Relaxed structures: Hf2ZrSnO8

Hydrostatic pressure was applied to Hf2ZrSnO8. The atoms and the lattice relaxed at each pressure.

Hf2ZrSnO8 (Cmmm), relaxed in PBE (VASP):
{"group": "Cmmm", "cell": {"a": 6.869, "b": 6.899, "c": 6.479}, "sites": [["Hf", "4l", 0, 0.5, 0.2494], ["O", "4g", 0.1944, 0.5, 0], ["O", "4h", 0.1924, 0.5, 0.5], ["O", "8n", 0, 0.1962, 0.2483], ["Sn", "2a", 0, 0, 0], ["Zr", "2d", 0, 0, 0.5]]}

Hf2ZrSnO8 (Cmmm), at 1.5 GPa, relaxed in PBE (VASP):
{"group": "Cmmm", "cell": {"a": 6.848, "b": 6.878, "c": 6.47}, "sites": [["Hf", "4l", 0, 0.5, 0.2494], ["O", "4g", 0.1947, 0.5, 0], ["O", "4h", 0.1926, 0.5, 0.5], ["O", "8n", 0, 0.1962, 0.2482], ["Sn", "2a", 0, 0, 0], ["Zr", "2d", 0, 0, 0.5]]}

Hf2ZrSnO8 (Cmmm), at 3 GPa, relaxed in PBE (VASP):
{"group": "Cmmm", "cell": {"a": 6.827, "b": 6.858, "c": 6.46}, "sites": [["Hf", "4l", 0, 0.5, 0.2493], ["O", "4g", 0.1949, 0.5, 0], ["O", "4h", 0.1927, 0.5, 0.5], ["O", "8n", 0, 0.1963, 0.2481], ["Sn", "2a", 0, 0, 0], ["Zr", "2d", 0, 0, 0.5]]}

Hf2ZrSnO8 (Cmmm), at 6 GPa, relaxed in PBE (VASP):
{"group": "Cmmm", "cell": {"a": 6.789, "b": 6.821, "c": 6.442}, "sites": [["Hf", "4l", 0, 0.5, 0.2493], ["O", "4g", 0.1953, 0.5, 0], ["O", "4h", 0.1928, 0.5, 0.5], ["O", "8n", 0, 0.1963, 0.2479], ["Sn", "2a", 0, 0, 0], ["Zr", "2d", 0, 0, 0.5]]}
